Relaxed structures: HgBr

The crystal structure of HgBr was changed from I4/mmm to wurtzite or rocksalt. The composition was held, and the atoms and the lattice relaxed within each structure's symmetry.

HgBr (I4/mmm), relaxed in LDA (GPAW):
{"group": "I4/mmm", "cell": {"a": 4.456, "c": 11.145}, "sites": [["Br", "4e", 0, 0, 0.3464], ["Hg", "4e", 0, 0, 0.1152]]}

HgBr (P63mc), unstable to distortion according to a learned potential, relaxed in r2SCAN+D3(BJ) (VASP) (doubtful):
{"group": "P6_3mc", "cell": {"a": 3.906, "c": 9.465}, "sites": [["Br", "2b", "1/3", "2/3", 0.3347], ["Hg", "2b", "1/3", "2/3", 0.0413]]}

HgBr (P63mc), unstable to distortion according to a learned potential, relaxed in rev-vdW-DF2 (VASP):
{"group": "P6_3mc", "cell": {"a": 3.956, "c": 9.492}, "sites": [["Br", "2b", "1/3", "2/3", 0.3356], ["Hg", "2b", "1/3", "2/3", 0.0404]]}

HgBr (P63mc), unstable to distortion according to a learned potential, relaxed in LDA (GPAW):
{"group": "P6_3mc", "cell": {"a": 3.793, "c": 9.261}, "sites": [["Br", "2b", "1/3", "2/3", 0.3353], ["Hg", "2b", "1/3", "2/3", 0.0407]]}

HgBr (Fm-3m), unstable to distortion according to a learned potential, relaxed in r2SCAN+D3(BJ) (VASP) (doubtful):
{"group": "Fm-3m", "cell": {"a": 6.121}, "sites": [["Br", "4b", 0, 0, 0.5], ["Hg", "4a", 0, 0, 0]]}

HgBr (Fm-3m), unstable to distortion according to a learned potential, relaxed in rev-vdW-DF2 (VASP):
{"group": "Fm-3m", "cell": {"a": 6.152}, "sites": [["Br", "4b", 0, 0, 0.5], ["Hg", "4a", 0, 0, 0]]}

HgBr (Fm-3m), unstable to distortion according to a learned potential, relaxed in LDA (GPAW):
{"group": "Fm-3m", "cell": {"a": 5.968}, "sites": [["Br", "4b", 0, 0, 0.5], ["Hg", "4a", 0, 0, 0]]}
